Computed properties of Mg4GaBi (R-3m)

The starting structure is that of Mg2Sn (Fm-3m), with Sn replaced by equal parts of Ga and Bi in one ordered arrangement.

Method
VASP relaxed the cell in PBEsol, with PBE PAW potentials (Mg, Ga_d, Bi_d), a 450 eV cutoff, Gaussian smearing of 0.1 eV. A copy was also relaxed with the machine-learned potential PET-MAD-S 1.6.

Computing times, on virtual CPUs of a shared server
Method | k-points | One run
PBEsol (VASP) | 9×9×9 | 2.2 min on 1 CPU
PET-MAD-S 1.6 | n/a | under 1 s on 1 CPU
One run is the wall time to compute the 6-atom cell from scratch, at fixed geometry with those k-points, plus any analysis of its bands, orbitals and charges, which differs between methods.

The density of states is a broadened average over interpolated bands, and can be 20% or more from the value at the Fermi level itself.

Properties
Property | Method and value
Formation energy (eV/atom) | PBEsol gives −0.165, PET-MAD-S 1.6 gives −0.230
Volume per atom (Å³) | PBEsol gives 24.75, PET-MAD-S 1.6 gives 25.01
Bulk modulus (GPa) | PET-MAD-S 1.6 gives 43
Density of states at E_F (states/eV per atom) | PBEsol gives 0.17

It has no band gap in PBEsol.

Stability
At 0 K, PET-MAD-S 1.6 finds no imaginary vibration in a supercell of 48 atoms.

Structure
data_Mg4GaBi
_symmetry_space_group_name_H-M 'R-3m'
_symmetry_Int_Tables_number 166
_cell_length_a 4.666
_cell_length_b 4.666
_cell_length_c 23.628
_cell_angle_alpha 90
_cell_angle_beta 90
_cell_angle_gamma 120
loop_
_atom_site_label
_atom_site_fract_x
_atom_site_fract_y
_atom_site_fract_z
Mg1 0 0 0.3645
Mg2 0 0 0.112
Ga1 0 0 0
Bi1 0 0 0.5